Relaxed structures: RuP

Hydrostatic pressure was applied to RuP. The atoms and the lattice relaxed at each pressure.

RuP (Pnma), relaxed in r2SCAN (VASP):
{"group": "Pnma", "cell": {"a": 5.525, "b": 3.173, "c": 6.148}, "sites": [["P", "4c", 0.1897, 0.75, 0.5653], ["Ru", "4c", 0.014, 0.25, 0.7926]]}

RuP (Pnma), at 4 GPa, relaxed in r2SCAN (VASP):
{"group": "Pnma", "cell": {"a": 5.495, "b": 3.144, "c": 6.122}, "sites": [["P", "4c", 0.1891, 0.75, 0.5645], ["Ru", "4c", 0.0097, 0.25, 0.7933]]}

RuP (Pnma), at 4 GPa, relaxed in PBEsol (VASP):
{"group": "Pnma", "cell": {"a": 5.466, "b": 3.094, "c": 6.12}, "sites": [["P", "4c", 0.1892, 0.75, 0.5626], ["Ru", "4c", 0.0007, 0.25, 0.7954]]}

RuP (Pnma), at 8 GPa, relaxed in r2SCAN (VASP):
{"group": "Pnma", "cell": {"a": 5.467, "b": 3.116, "c": 6.101}, "sites": [["P", "4c", 0.1887, 0.75, 0.5636], ["Ru", "4c", 0.0064, 0.25, 0.7939]]}

RuP (Pnma), at 8 GPa, relaxed in PBEsol (VASP):
{"group": "Pnma", "cell": {"a": 5.441, "b": 3.07, "c": 6.1}, "sites": [["P", "4c", 0.1886, 0.75, 0.5618], ["Ru", "4c", 0.0009, 0.75, 0.2041]]}

RuP (Pnma), at 12 GPa, relaxed in r2SCAN (VASP):
{"group": "Pnma", "cell": {"a": 5.442, "b": 3.091, "c": 6.082}, "sites": [["P", "4c", 0.1881, 0.75, 0.5628], ["Ru", "4c", 0.0039, 0.25, 0.7946]]}

RuP (Pnma), at 12 GPa, relaxed in PBEsol (VASP):
{"group": "Pnma", "cell": {"a": 5.42, "b": 3.046, "c": 6.084}, "sites": [["P", "4c", 0.188, 0.75, 0.561], ["Ru", "4c", 0.0022, 0.75, 0.2037]]}
